Relaxed structures from a DFT study of interstitial Ag in Si3N4 (P63/m)

They can include metastable forms and reference structures, such as a clean host or a free molecule. Learned potentials proposed many of the starting structures, and made any amorphous part.

A periodic cell (AgN48Si36, atomic moments summing to 0.6 μB), relaxed in r2SCAN:
85
Lattice="3.8028 -6.5866 5.8122 -7.6055 0 5.8122 -3.8028 -6.5866 -5.8122" pbc="T T T"
Ag -3.793 -6.547 -2.679
N -2.705 -8.844 -2.188
N -6.317 -6.355 -2.192
N -2.361 -4.473 -2.187
N -1.005 -10.976 -0.731
Si -3.576 -9.257 -0.734
N -5.171 -8.55 -0.748
N -9.015 -6.758 -0.73
N -1.376 -6.748 -0.746
Si -6.242 -5.394 -0.737
Si -1.562 -5.014 -0.734
N -4.833 -4.365 -0.749
N -1.359 -1.928 -0.731
Si -0.209 -10.449 0.713
N -7.588 -8.757 0.706
N -2.777 -8.721 0.706
N 0.012 -8.739 0.708
Si -5.998 -8.077 0.708
Si -8.959 -7.709 0.716
Si -1.372 -7.702 0.709
N -6.179 -6.35 0.705
N -2.426 -4.591 0.706
Si -4.011 -3.884 0.707
N -3.806 -2.167 0.707
Si -2.213 -1.505 0.715
Si -2.452 -11.972 2.165
Si -5.399 -11.622 2.169
N -3.817 -10.929 2.163
N -1.07 -10.884 2.164
Si -3.582 -9.217 2.164
N -5.165 -8.513 2.164
N -1.409 -6.761 2.164
N -8.897 -6.749 2.165
Si -6.208 -5.405 2.164
Si 1.399 -5.411 2.169
Si -9.158 -5.01 2.166
Si -1.592 -5.038 2.165
N -4.806 -4.386 2.162
N 0.008 -4.388 2.163
N -7.572 -4.346 2.164
Si 0.225 -2.682 2.168
Si -7.38 -2.63 2.17
N -1.411 -2.038 2.163
N -6.227 -11.177 3.626
Si -7.811 -10.472 3.622
Si -0.21 -10.433 3.619
N -7.579 -8.761 3.624
N -2.78 -8.724 3.622
N 0.009 -8.726 3.622
Si -5.997 -8.071 3.619
Si 1.609 -8.075 3.623
Si -8.951 -7.72 3.622
Si -1.38 -7.701 3.62
N 1.429 -6.351 3.625
N -6.179 -6.347 3.621
N -2.422 -4.591 3.622
Si -4.007 -3.889 3.618
N -3.813 -2.173 3.622
N -6.581 -2.133 3.626
Si -2.224 -1.509 3.619
Si -5.178 -1.115 3.624
Si -5.397 -11.62 5.081
N -3.809 -10.935 5.083
Si -3.586 -9.221 5.076
N -5.166 -8.519 5.073
N -1.406 -6.76 5.074
Si -6.207 -5.4 5.074
Si 1.396 -5.411 5.08
Si -1.588 -5.04 5.075
N -4.808 -4.381 5.073
N 0.008 -4.379 5.084
N -7.578 -4.349 5.084
Si -7.378 -2.631 5.081
N -6.227 -11.163 6.541
N -2.777 -8.723 6.527
Si -5.999 -8.071 6.525
Si -1.378 -7.706 6.525
N 1.414 -6.358 6.54
N -6.179 -6.35 6.525
N -2.423 -4.588 6.526
Si -4.003 -3.885 6.526
N -6.569 -2.141 6.543
N -5.163 -8.517 7.978
N -1.407 -6.759 7.978
N -4.809 -4.387 7.977

A periodic cell (AgN48Si36, charge -1), relaxed in r2SCAN:
85
Lattice="3.8028 -6.5866 5.8122 -7.6055 0 5.8122 -3.8028 -6.5866 -5.8122" pbc="T T T"
N -2.684 -8.955 -2.199
N -6.436 -6.369 -2.201
N -2.277 -4.423 -2.199
Si -4.003 -3.992 -2.196
Ag -3.793 -6.591 -2.14
N -1.004 -11.025 -0.741
Si -3.582 -9.309 -0.743
N -5.213 -8.683 -0.728
N -9.03 -6.796 -0.736
N -1.274 -6.779 -0.732
Si -6.253 -5.421 -0.744
Si -1.545 -5.05 -0.745
N -4.906 -4.307 -0.721
N -1.349 -1.96 -0.738
Si -0.217 -10.503 0.714
N -7.607 -8.796 0.709
N 0.019 -8.794 0.703
N -2.781 -8.745 0.689
Si -6.014 -8.132 0.702
Si -8.972 -7.74 0.715
Si -1.353 -7.748 0.702
N -6.168 -6.398 0.691
N -2.435 -4.638 0.69
Si -4.016 -3.901 0.703
N -3.793 -2.191 0.711
Si -2.196 -1.538 0.714
N -3.828 -10.956 2.14
N -1.091 -10.925 2.141
N -7.553 -4.386 2.142
N 0.002 -4.44 2.146
N -1.391 -2.071 2.148
Si -2.462 -12.007 2.157
Si -5.406 -11.658 2.162
Si -3.589 -9.248 2.15
N -5.181 -8.559 2.158
N -8.912 -6.774 2.15
N -1.398 -6.816 2.159
Si 1.397 -5.462 2.163
Si -6.19 -5.444 2.15
Si -1.597 -5.094 2.15
Si -9.146 -5.041 2.16
N -4.798 -4.412 2.161
Si -7.371 -2.666 2.162
Si 0.226 -2.731 2.159
N -6.239 -11.205 3.616
Si -7.828 -10.492 3.613
N -7.606 -8.78 3.61
N 0.003 -8.821 3.612
N -2.797 -8.75 3.608
Si 1.593 -8.152 3.614
Si -6.016 -8.11 3.61
Si -1.365 -7.772 3.61
Si -9.005 -7.731 3.614
N -6.162 -6.382 3.608
N 1.42 -6.412 3.615
N -2.425 -4.652 3.607
Si -3.991 -3.907 3.612
N -6.561 -2.173 3.616
N -3.773 -2.197 3.612
Si -2.161 -1.496 3.615
Si -5.145 -1.15 3.614
Si -5.41 -11.658 5.073
N -3.828 -10.967 5.084
Si -3.589 -9.259 5.065
N -5.177 -8.562 5.06
N -1.396 -6.811 5.059
Si 1.399 -5.463 5.069
Si -6.2 -5.439 5.065
Si -1.589 -5.088 5.063
N -7.56 -4.381 5.085
N -4.803 -4.413 5.06
N 0.01 -4.436 5.079
Si -7.37 -2.664 5.071
N -6.233 -11.209 6.539
N -2.785 -8.744 6.515
Si -5.997 -8.116 6.517
Si -1.375 -7.743 6.518
N -6.161 -6.393 6.516
N 1.421 -6.398 6.535
N -2.436 -4.646 6.514
Si -4.009 -3.926 6.517
N -6.572 -2.178 6.538
N -5.156 -8.556 7.967
N -1.418 -6.794 7.967
N -4.812 -4.434 7.968

A periodic cell (AgN48Si36, charge -2, atomic moments summing to 0.5 μB), relaxed in r2SCAN:
85
Lattice="3.8028 -6.5866 5.8122 -7.6055 0 5.8122 -3.8028 -6.5866 -5.8122" pbc="T T T"
N -2.41 -4.627 -2.151
N -2.785 -8.709 -2.148
Si -1.37 -7.726 -2.082
N -6.181 -6.376 -2.149
N -1.003 -10.988 -0.705
Si -3.575 -9.313 -0.726
N -5.157 -8.56 -0.712
N -8.998 -6.798 -0.722
Si -6.212 -5.44 -0.7
Si -1.561 -5.074 -0.691
N -4.795 -4.441 -0.697
N -1.355 -1.988 -0.704
N -1.42 -6.795 -0.619
Si -0.211 -10.466 0.742
N -2.731 -8.944 0.699
N -7.599 -8.8 0.738
N 0.022 -8.774 0.744
Si -6.006 -8.148 0.737
Si -8.956 -7.731 0.75
N -2.361 -4.476 0.722
Si -3.985 -3.876 0.725
N -3.805 -2.166 0.727
Si -2.202 -1.513 0.733
N -6.184 -6.404 0.755
Si -1.41 -7.717 0.995
Si -2.402 -12.031 2.196
Si -5.406 -11.676 2.179
N -3.81 -11.041 2.196
N -0.996 -11.022 2.201
Si -3.532 -9.329 2.19
N -5.177 -8.631 2.191
N -8.984 -6.795 2.224
Ag -3.56 -6.63 2.185
N -0.579 -6.492 2.203
Si 1.144 -5.553 2.189
Si -6.234 -5.424 2.193
Si -9.199 -5.073 2.203
Si -1.529 -5.014 2.191
N -7.604 -4.39 2.202
N -4.823 -4.371 2.188
N 0.024 -4.228 2.177
Si -7.393 -2.67 2.192
Si 0.243 -2.572 2.193
N -1.354 -1.894 2.194
Si -1.405 -7.732 3.398
N -6.241 -11.222 3.638
Si -7.854 -10.529 3.615
N -7.611 -8.795 3.65
Si -6.016 -8.153 3.649
N -6.16 -6.403 3.624
Si -3.985 -3.865 3.648
N -6.578 -2.179 3.645
N -3.792 -2.158 3.631
Si -5.188 -1.146 3.624
Si -0.198 -10.484 3.652
N -2.731 -8.953 3.684
N 0.024 -8.787 3.66
Si 1.603 -8.111 3.654
N 1.557 -6.394 3.692
N -2.374 -4.485 3.655
Si -2.191 -1.508 3.65
N -1.478 -6.82 5.01
Si -5.409 -11.666 5.099
N -3.811 -11.025 5.144
Si -3.584 -9.315 5.102
N -5.167 -8.604 5.086
Si -6.173 -5.443 5.087
Si 1.422 -5.442 5.094
Si -1.591 -5.098 5.072
N -7.56 -4.403 5.09
N -4.803 -4.384 5.072
N 0.006 -4.443 5.058
Si -7.377 -2.678 5.107
N -2.783 -8.793 6.548
Si -6.005 -8.111 6.539
Si -1.408 -7.738 6.474
N -6.049 -6.391 6.489
N -2.43 -4.63 6.538
N -6.577 -2.107 6.537
N -6.235 -11.222 6.558
N 1.426 -6.379 6.553
Si -4.039 -3.948 6.578
N -5.17 -8.576 8.002
N -1.44 -6.812 7.967
N -4.876 -4.436 7.997

A periodic cell (AgN48Si36, charge -3), relaxed in r2SCAN:
85
Lattice="3.8028 -6.5866 5.8122 -7.6055 0 5.8122 -3.8028 -6.5866 -5.8122" pbc="T T T"
N -2.752 -8.843 -2.156
N -7.073 -6.698 -2.179
N -2.416 -4.515 -2.16
Ag -4.022 -6.522 -2.123
Si -6.19 -5.377 -1.052
N -1.009 -10.951 -0.709
Si -3.621 -9.288 -0.694
N -5.252 -8.725 -0.675
N -1.4 -6.754 -0.724
Si -1.597 -5.011 -0.707
N -1.366 -1.929 -0.687
N -9.172 -6.773 -0.647
N -4.853 -4.191 -0.639
N -6.182 -6.35 0.625
Si -0.2 -10.428 0.73
N -2.806 -8.71 0.724
N 0.02 -8.715 0.687
Si -6.042 -8.067 0.71
Si -1.385 -7.721 0.729
N -2.439 -4.606 0.747
N -7.647 -8.753 0.757
Si -9.035 -7.716 0.754
Si -4.01 -3.834 0.772
N -3.797 -2.116 0.799
Si -2.2 -1.452 0.791
N -1.048 -10.778 2.134
Si -6.228 -5.433 2.091
Si -5.408 -11.639 2.19
N -3.854 -10.932 2.165
Si -3.614 -9.247 2.187
N -5.196 -8.504 2.182
N -9.04 -6.756 2.216
N -1.412 -6.789 2.18
Si 1.394 -5.425 2.229
Si -1.602 -5.07 2.194
Si -9.19 -5.005 2.193
N -4.812 -4.452 2.183
N -7.595 -4.362 2.195
N -0.004 -4.422 2.216
Si 0.184 -2.713 2.201
Si -7.352 -2.63 2.229
N -1.426 -2.115 2.182
Si -2.403 -11.939 2.531
Si -7.817 -10.481 3.648
N -7.606 -8.761 3.639
N -2.808 -8.716 3.64
N 0.012 -8.712 3.648
Si -6.014 -8.072 3.638
Si -8.99 -7.736 3.649
Si -1.392 -7.722 3.649
N -6.226 -6.352 3.615
N -6.241 -11.168 3.654
Si -0.289 -10.437 3.653
Si 1.602 -8.071 3.672
N 1.447 -6.345 3.699
N -2.444 -4.705 3.65
Si -4.033 -4.009 3.654
N -3.805 -2.366 3.673
N -6.526 -2.143 3.66
Si -2.247 -1.521 3.659
Si -4.914 -1.029 3.655
Si -5.396 -11.64 5.112
N -3.842 -10.952 5.116
Si -3.595 -9.273 5.1
N -5.169 -8.5 5.097
N -1.417 -6.784 5.104
Si -6.255 -5.424 5.093
Si -1.593 -5.062 5.114
N -4.83 -4.469 5.12
N -7.61 -4.354 5.111
N 0.009 -4.415 5.12
Si -7.367 -2.619 5.082
Si 1.42 -5.421 5.205
N -2.8 -8.751 6.548
N -2.456 -4.6 6.545
Si -4.027 -3.892 6.545
N -6.231 -11.143 6.566
Si -5.993 -8.07 6.558
Si -1.416 -7.716 6.565
N -6.207 -6.354 6.571
N -6.598 -2.195 6.589
N 1.491 -6.321 6.676
N -5.161 -8.515 8.021
N -1.572 -6.769 7.965
N -4.824 -4.394 8.008

A periodic cell (AgN48Si36, charge -3, atomic moments summing to 0.9 μB), relaxed in r2SCAN:
85
Lattice="3.8028 -6.5866 5.8122 -7.6055 0 5.8122 -3.8028 -6.5866 -5.8122" pbc="T T T"
N -2.781 -8.777 -2.16
N -7.051 -6.682 -2.162
Ag -4.083 -6.518 -2.153
N -2.445 -4.53 -2.16
Si -6.129 -5.486 -0.942
N -1.011 -10.944 -0.711
Si -3.626 -9.26 -0.696
N -5.264 -8.712 -0.687
N -1.387 -6.751 -0.723
Si -1.616 -5.015 -0.708
N -4.895 -4.133 -0.658
N -1.37 -1.943 -0.698
N -9.175 -6.768 -0.641
Si -0.213 -10.413 0.738
N -2.804 -8.709 0.723
N 0.025 -8.704 0.682
Si -6.041 -8.089 0.731
Si -1.384 -7.714 0.729
N -6.213 -6.378 0.698
N -2.456 -4.598 0.743
N -7.649 -8.757 0.757
Si -9.035 -7.713 0.759
Si -4.037 -3.831 0.762
N -3.807 -2.116 0.799
Si -2.212 -1.468 0.768
N -1.088 -10.704 2.145
Si -6.247 -5.44 2.131
Si -5.375 -11.633 2.193
N -3.788 -10.98 2.187
Si -3.581 -9.284 2.19
N -5.181 -8.551 2.187
N -9.031 -6.755 2.221
N -1.416 -6.776 2.179
Si 1.394 -5.414 2.215
Si -1.608 -5.054 2.191
Si -9.208 -5.01 2.197
N -4.828 -4.45 2.183
N -7.61 -4.363 2.211
N -0.004 -4.405 2.209
Si 0.175 -2.69 2.197
Si -7.353 -2.632 2.234
N -1.45 -2.122 2.182
Si -2.31 -12.061 2.434
Si -7.801 -10.486 3.649
N -7.598 -8.765 3.638
N -2.802 -8.717 3.643
N 0.018 -8.684 3.648
Si -5.996 -8.091 3.642
Si -1.398 -7.707 3.648
N -6.214 -6.367 3.638
N -6.218 -11.163 3.656
Si -0.288 -10.398 3.653
Si 1.61 -8.057 3.664
Si -8.973 -7.729 3.652
N 1.453 -6.335 3.674
N -2.449 -4.688 3.65
Si -4.045 -4.003 3.651
N -3.827 -2.355 3.669
N -6.529 -2.139 3.663
Si -2.277 -1.544 3.652
Si -4.927 -1.013 3.659
Si -5.379 -11.634 5.12
N -3.794 -10.991 5.107
Si -3.568 -9.3 5.103
N -5.154 -8.53 5.1
N -1.431 -6.773 5.104
Si -6.257 -5.426 5.101
Si -1.593 -5.049 5.112
N -4.829 -4.466 5.125
N -7.619 -4.361 5.11
N 0.007 -4.391 5.105
Si -7.369 -2.626 5.08
Si 1.408 -5.412 5.166
Si -4.019 -3.893 6.549
N -6.236 -11.134 6.566
N -2.799 -8.753 6.557
Si -5.983 -8.074 6.553
Si -1.421 -7.71 6.565
N -6.2 -6.356 6.57
N 1.46 -6.344 6.598
N -2.436 -4.583 6.554
N -6.602 -2.191 6.585
N -5.159 -8.516 8.019
N -1.569 -6.763 7.968
N -4.817 -4.39 8.011

A periodic cell (AgN48Si36, charge -5), relaxed in r2SCAN:
85
Lattice="3.8028 -6.5866 5.8122 -7.6055 0 5.8122 -3.8028 -6.5866 -5.8122" pbc="T T T"
N -2.696 -9.123 -2.184
Si -6.063 -7.99 -2.197
Ag -4.006 -6.625 -2.185
N -2.326 -4.433 -2.157
Si -1.733 -7.554 -2.118
N -7.215 -6.639 -2.067
Si -6.255 -5.363 -1.034
N -1.006 -10.972 -0.68
Si -3.625 -9.295 -0.724
N -5.25 -8.696 -0.698
Si -1.561 -5.022 -0.694
N -4.811 -4.243 -0.665
N -1.349 -1.921 -0.699
N -9.274 -6.772 -0.633
N -1.144 -6.699 -0.603
N -6.163 -6.341 0.627
N -7.64 -8.748 0.72
N -2.791 -8.719 0.714
Si -6.034 -8.062 0.694
Si -1.349 -7.717 0.742
N -2.435 -4.615 0.747
Si -0.2 -10.449 0.761
N 0.031 -8.74 0.75
Si -9.023 -7.697 0.772
Si -4.002 -3.855 0.758
N -3.804 -2.131 0.771
Si -2.193 -1.478 0.775
Si -6.222 -5.432 2.095
N -1.441 -2.185 2.143
Si -5.404 -11.622 2.204
N -3.833 -10.952 2.175
N -1.01 -10.822 2.183
Si -3.623 -9.264 2.173
N -5.216 -8.514 2.182
N -1.433 -6.813 2.213
N -8.902 -6.707 2.154
Si 1.416 -5.432 2.217
Si -1.607 -5.095 2.19
Si -9.158 -4.997 2.184
N -0.012 -4.484 2.167
N -4.806 -4.443 2.174
N -7.567 -4.337 2.186
Si 0.177 -2.772 2.192
Si -7.342 -2.62 2.23
Si -2.343 -12.035 2.58
N -6.278 -11.133 3.649
N -2.819 -8.734 3.641
Si -6.109 -8.073 3.624
N -6.19 -6.339 3.606
Si -4.022 -3.98 3.641
N -3.8 -2.336 3.626
Si -7.877 -10.388 3.657
Si -0.214 -10.443 3.665
N -7.715 -8.683 3.654
N 0.02 -8.709 3.662
Si 1.617 -8.072 3.666
Si -1.403 -7.742 3.661
N 1.46 -6.348 3.688
N -2.443 -4.706 3.651
N -6.518 -2.127 3.655
Si -4.937 -1.005 3.674
Si -5.434 -11.636 5.104
N -3.878 -10.933 5.144
Si -3.63 -9.259 5.094
N -5.199 -8.499 5.074
N -1.437 -6.792 5.104
Si -6.258 -5.429 5.088
Si -1.601 -5.067 5.121
N -4.827 -4.451 5.104
N -0.008 -4.438 5.146
N -7.581 -4.325 5.112
Si -7.348 -2.605 5.086
Si 1.411 -5.43 5.205
N -2.805 -8.744 6.536
Si -5.993 -8.077 6.549
N -2.459 -4.595 6.545
Si -4.028 -3.882 6.537
N -6.222 -11.12 6.575
Si -1.414 -7.715 6.566
N -6.139 -6.361 6.568
N -6.583 -2.204 6.6
N 1.468 -6.354 6.654
N -5.145 -8.503 8.011
N -1.584 -6.761 7.957
N -4.814 -4.396 7.995

A periodic cell (AgN48Si36, charge -5, atomic moments summing to 0.9 μB), relaxed in r2SCAN:
85
Lattice="3.8028 -6.5866 5.8122 -7.6055 0 5.8122 -3.8028 -6.5866 -5.8122" pbc="T T T"
N -2.714 -9.067 -2.165
Si -1.669 -7.595 -2.157
N -2.368 -4.464 -2.164
N -7.13 -6.702 -2.147
Ag -4.02 -6.572 -2.108
Si -6.13 -5.453 -1.038
N -1.005 -10.96 -0.695
Si -3.633 -9.29 -0.706
N -5.281 -8.759 -0.671
N -9.214 -6.769 -0.657
Si -1.589 -5.011 -0.698
N -4.839 -4.145 -0.656
N -1.358 -1.921 -0.69
N -1.241 -6.71 -0.646
Si -0.194 -10.422 0.737
N -7.648 -8.765 0.73
N -2.799 -8.715 0.72
N 0.036 -8.714 0.709
Si -6.045 -8.08 0.723
Si -1.363 -7.714 0.731
N -6.189 -6.373 0.672
N -2.446 -4.596 0.749
Si -9.015 -7.698 0.753
Si -4.019 -3.831 0.767
N -3.806 -2.111 0.802
Si -2.205 -1.455 0.785
N -1.029 -10.729 2.15
N -8.905 -6.715 2.148
Si -6.244 -5.45 2.107
Si -5.397 -11.625 2.203
N -3.822 -10.959 2.179
Si -3.611 -9.27 2.184
N -5.21 -8.539 2.197
N -1.43 -6.797 2.197
Si 1.402 -5.419 2.215
Si -1.611 -5.077 2.189
Si -9.177 -5.002 2.179
N -4.823 -4.455 2.177
N -0.016 -4.447 2.175
N -7.584 -4.343 2.196
Si 0.171 -2.727 2.2
Si -7.346 -2.625 2.236
N -1.454 -2.15 2.175
Si -2.311 -12.013 2.522
N -7.7 -8.693 3.643
N -2.811 -8.724 3.641
Si -6.088 -8.081 3.635
N -6.198 -6.348 3.629
Si -4.038 -4.014 3.646
N -6.261 -11.133 3.65
Si -7.859 -10.403 3.65
Si -0.248 -10.416 3.656
N 0.024 -8.686 3.655
Si 1.615 -8.056 3.67
Si -1.401 -7.726 3.656
N 1.458 -6.334 3.679
N -2.448 -4.715 3.652
N -3.81 -2.378 3.657
N -6.521 -2.132 3.659
Si -2.259 -1.491 3.66
Si -4.898 -1.015 3.656
Si -5.396 -11.632 5.099
N -3.821 -10.977 5.111
Si -3.597 -9.296 5.096
N -5.179 -8.52 5.083
N -1.445 -6.785 5.105
Si -6.267 -5.431 5.096
Si -1.6 -5.061 5.122
N -4.833 -4.472 5.116
N -0.006 -4.43 5.138
N -7.599 -4.334 5.116
Si -7.356 -2.608 5.084
Si 1.411 -5.422 5.191
N -2.805 -8.748 6.547
Si -5.983 -8.073 6.548
Si -4.028 -3.893 6.539
N -6.218 -11.118 6.557
Si -1.421 -7.709 6.567
N -6.169 -6.358 6.571
N 1.463 -6.338 6.628
N -2.459 -4.604 6.553
N -6.592 -2.189 6.594
N -5.149 -8.501 8.018
N -1.59 -6.761 7.963
N -4.818 -4.395 7.998

A periodic cell (AgN48Si36, charge -4, atomic moments summing to 0.4 μB), relaxed in r2SCAN:
85
Lattice="3.8028 -6.5866 5.8122 -7.6055 0 5.8122 -3.8028 -6.5866 -5.8122" pbc="T T T"
N -2.776 -8.697 -2.153
Si -1.357 -7.712 -2.07
N -6.185 -6.373 -2.148
N -2.412 -4.626 -2.149
N -0.996 -10.998 -0.713
Si -3.586 -9.331 -0.749
N -5.157 -8.549 -0.714
N -9.008 -6.8 -0.722
Si -6.219 -5.436 -0.698
Si -1.553 -5.087 -0.683
N -4.799 -4.442 -0.69
N -1.347 -1.968 -0.711
N -1.388 -6.795 -0.631
Si -0.216 -10.459 0.741
N -2.738 -9.039 0.659
N -7.586 -8.792 0.734
N 0.03 -8.782 0.723
Si -5.983 -8.131 0.743
N -2.322 -4.411 0.704
Si -3.966 -3.892 0.731
N -3.806 -2.17 0.738
Si -2.208 -1.518 0.726
Si -8.943 -7.726 0.751
N -6.241 -6.398 0.751
Si -1.455 -7.757 1.064
Ag -3.547 -6.644 2.144
Si -2.403 -12.029 2.193
Si -5.404 -11.683 2.177
N -3.815 -11.055 2.192
N -0.992 -11.029 2.203
Si -3.496 -9.329 2.185
N -5.172 -8.639 2.194
N -8.987 -6.797 2.22
N -0.503 -6.451 2.162
Si 1.08 -5.551 2.178
Si -6.209 -5.423 2.193
Si -9.197 -5.078 2.213
Si -1.547 -5.07 2.192
N -7.599 -4.397 2.213
N -4.844 -4.312 2.196
N 0.005 -4.188 2.178
Si -7.394 -2.677 2.199
Si 0.238 -2.554 2.194
N -1.354 -1.859 2.192
Si -1.492 -7.746 3.311
N -6.24 -11.227 3.643
Si -7.852 -10.525 3.609
N -7.601 -8.793 3.644
Si -6.002 -8.148 3.649
Si 1.581 -8.103 3.648
N -6.164 -6.397 3.626
Si -3.968 -3.868 3.649
N -3.797 -2.151 3.639
Si -5.196 -1.15 3.63
Si -0.201 -10.466 3.659
N -2.746 -9.05 3.713
N 0.019 -8.782 3.671
N 1.573 -6.387 3.683
N -2.346 -4.426 3.676
N -6.587 -2.178 3.654
Si -2.195 -1.509 3.652
N -1.46 -6.824 5.039
N 0.001 -4.46 5.033
Si -5.418 -11.673 5.11
Si -3.596 -9.329 5.115
N -5.171 -8.606 5.092
Si -6.165 -5.439 5.088
Si 1.418 -5.445 5.086
Si -1.591 -5.122 5.067
N -7.552 -4.398 5.091
N -4.8 -4.367 5.076
Si -7.381 -2.677 5.117
N -3.827 -11.04 5.17
Si -6.017 -8.105 6.542
Si -1.405 -7.733 6.474
N -6.013 -6.385 6.483
N 1.439 -6.379 6.549
N -2.429 -4.629 6.542
N -6.569 -2.095 6.538
N -6.243 -11.233 6.567
N -2.789 -8.796 6.558
Si -4.03 -3.941 6.584
N -5.169 -8.576 8.004
N -1.455 -6.819 7.986
N -4.877 -4.422 7.996

A periodic cell (AgN48Si36, charge -4, atomic moments summing to 1.4 μB), relaxed in r2SCAN:
85
Lattice="3.8028 -6.5866 5.8122 -7.6055 0 5.8122 -3.8028 -6.5866 -5.8122" pbc="T T T"
N -2.775 -8.716 -2.152
N -6.172 -6.37 -2.163
N -2.403 -4.601 -2.173
N -0.996 -10.985 -0.703
Si -3.568 -9.318 -0.726
N -5.151 -8.562 -0.713
N -9.035 -6.797 -0.725
N -1.406 -6.773 -0.672
Si -6.233 -5.443 -0.705
Si -1.564 -5.065 -0.708
N -4.803 -4.439 -0.693
N -1.349 -1.982 -0.707
Si -0.214 -10.436 0.746
N -2.738 -8.99 0.701
N -7.608 -8.811 0.728
N 0.004 -8.75 0.737
Si -6.008 -8.145 0.735
Si -8.954 -7.731 0.743
N -6.315 -6.431 0.695
N -2.336 -4.438 0.704
Si -3.968 -3.872 0.726
N -3.795 -2.153 0.726
Si -2.196 -1.514 0.729
Si -1.475 -7.646 0.997
Si -2.397 -12.021 2.191
Si -5.411 -11.676 2.182
N -3.817 -11.052 2.191
N -0.993 -11.012 2.2
Si -3.549 -9.323 2.19
N -5.228 -8.696 2.194
N -9.01 -6.802 2.205
Ag -3.543 -6.583 2.183
N -0.471 -6.508 2.205
Si 1.132 -5.571 2.193
Si -6.073 -5.52 2.19
Si -9.153 -5.071 2.201
Si -1.53 -5.104 2.188
N -7.532 -4.445 2.199
N -4.836 -4.232 2.191
N 0.016 -4.234 2.178
Si -7.372 -2.723 2.19
Si 0.238 -2.588 2.196
N -1.35 -1.883 2.194
Si -1.479 -7.664 3.391
N -6.252 -11.235 3.644
Si -7.857 -10.528 3.61
N -7.618 -8.806 3.644
Si 1.591 -8.117 3.649
N -6.584 -2.181 3.649
Si -5.197 -1.149 3.632
Si -0.204 -10.459 3.655
N -2.738 -9.001 3.685
N 0.004 -8.767 3.663
Si -6.022 -8.153 3.656
Si -8.965 -7.715 3.715
N -6.282 -6.43 3.678
N 1.603 -6.397 3.703
N -2.346 -4.443 3.67
Si -3.967 -3.859 3.651
N -3.788 -2.14 3.654
Si -2.186 -1.505 3.655
Si -5.419 -11.665 5.107
N -3.827 -11.025 5.134
Si -3.59 -9.317 5.098
N -5.178 -8.618 5.093
N -1.436 -6.802 5.061
Si -6.189 -5.452 5.089
Si 1.432 -5.446 5.097
Si -1.586 -5.095 5.077
N -7.562 -4.394 5.102
N -4.81 -4.381 5.068
N 0.016 -4.449 5.054
Si -7.378 -2.681 5.111
N -2.786 -8.786 6.545
Si -6.014 -8.111 6.546
Si -1.399 -7.733 6.488
N -6.003 -6.39 6.493
N -2.437 -4.636 6.543
N -6.575 -2.115 6.539
N -6.231 -11.206 6.567
N 1.451 -6.377 6.557
Si -4.044 -3.954 6.576
N -5.159 -8.603 8.003
N -1.448 -6.815 7.986
N -4.88 -4.44 7.998
